Relaxed structures: GaVSe4

The V and Ga atoms of GaVSe4 were arranged in different patterns on the sites that they share. All patterns used one cell of 24 atoms with 8 of these sites, and the atoms and the lattice relaxed.

GaVSe4 (P21212), spin-polarized, relaxed in PBEsol:
{"group": "P2_12_12", "cell": {"a": 5.275, "b": 6.427, "c": 7.156}, "sites": [["Ga", "2b", 0, 0.5, 0.1228], ["Se", "4c", 0.222, 0.8065, 0.6303], ["Se", "4c", 0.2312, 0.3248, 0.8444], ["V", "2a", 0, 0, 0.3777]]}

GaVSe4 (P21212), spin-polarized, relaxed in r2SCAN (doubtful):
{"group": "P2_12_12", "cell": {"a": 5.217, "b": 6.624, "c": 7.292}, "sites": [["Ga", "2a", 0, 0, 0.8821], ["Se", "4c", 0.2157, 0.6924, 0.3574], ["Se", "4c", 0.231, 0.1794, 0.1544], ["V", "2b", 0, 0.5, 0.6122]]}

GaVSe4 (P-1), spin-polarized, relaxed in r2SCAN (doubtful):
{"group": "P-1", "cell": {"a": 8.303, "b": 8.515, "c": 9.119, "alpha": 115.03, "beta": 109.28, "gamma": 100.32}, "sites": [["Ga", "2i", 0.0768, 0.3429, 0.3571], ["Ga", "2i", 0.1003, 0.329, 0.9061], ["Se", "2i", 0.0573, 0.6118, 0.9007], ["Se", "2i", 0.0922, 0.0205, 0.9212], ["Se", "2i", 0.115, 0.1614, 0.5927], ["Se", "2i", 0.22, 0.6649, 0.618], ["Se", "2i", 0.2772, 0.8369, 0.3866], ["Se", "2i", 0.3699, 0.2825, 0.3933], ["Se", "2i", 0.4355, 0.4813, 0.1348], ["Se", "2i", 0.4901, 0.9005, 0.1322], ["V", "2i", 0.4424, 0.1677, 0.6148], ["V", "2i", 0.4531, 0.1807, 0.1298]]}
